Computed properties of WNi3Zn2 (P4/mmm)

The starting structure is a calculated one from the Alexandria database (agm005781443).

Our DFT code relaxed the cell in r2SCAN, with our DFT code's soft PAW datasets, plane waves to 500 eV, Gaussian smearing of 0.1 eV. That geometry also served for the hybrid HSE06 (our DFT code). A copy was also relaxed with PBEsol (our DFT code) and the machine-learned potential MACE-MPA-0.

Computing times, on virtual CPUs of a shared AMD EPYC server
Method | k-points | One run
r2SCAN (our DFT code) | 13×13×4 | 39 s on 1 CPU
r2SCAN (VASP) | 13×13×4 | not given
PBEsol (our DFT code) | 13×13×4 | 23 s on 1 CPU
r2SCAN-L (VASP) | 13×13×4 | not given
r2SCAN (our DFT code, second run) | 13×13×4 | 25 s on 1 CPU
HSE06 (our DFT code) | 12×12×4 | 47 s on 6 CPUs
HSE12s (our DFT code) | 12×12×4 | 69 s on 6 CPUs
MACE-MPA-0 | n/a | under 1 s on 1 CPU
One run is the wall time to compute the 6-atom cell from scratch, at fixed geometry with those k-points, plus any analysis of its bands, orbitals and charges, which differs between methods.

The properties listed below are for a state with no moment on Ni. HSE06 tends to make a metal's bands too wide and its moments too large, so a GGA is often nearer to measurement. The density of states is a broadened average over interpolated bands, and can be 20% or more from the value at the Fermi level itself.

{"space_group": "P4/mmm (No. 123)", "abc_angstrom": [2.669, 2.669, 10.174], "angles": [90, 90, 90], "sites": [["Ni", "1d", 0.5, 0.5, 0.5], ["Ni", "2h", 0.5, 0.5, 0.1774], ["Zn", "2g", 0, 0, 0.3406], ["W", "1a", 0, 0, 0]]}

Property | r2SCAN | HSE06 | PBEsol | MACE-MPA-0
Formation energy (eV/atom) | −0.142 | n/a | −0.183 | −0.157
Volume per atom (Å³) | 12.08 | n/a | 11.98 | 12.48
Bulk modulus (GPa) | n/a | n/a | 200 | 173
Density of states at E_F (states/eV per atom) | 0.54 | 0.39 | 0.56 | n/a
Shear modulus (GPa) | n/a | n/a | 92 | 71
Debye temperature from elasticity (K) | n/a | n/a | 413 | 367
Highest phonon at Γ (cm⁻¹) | n/a | n/a | 262 | 221

It has no band gap in r2SCAN, and the states at the Fermi level are mainly Ni d and W d. It has none in HSE06 or HSE12s either.

At 0 K, PBEsol finds no imaginary vibration at the zone centre.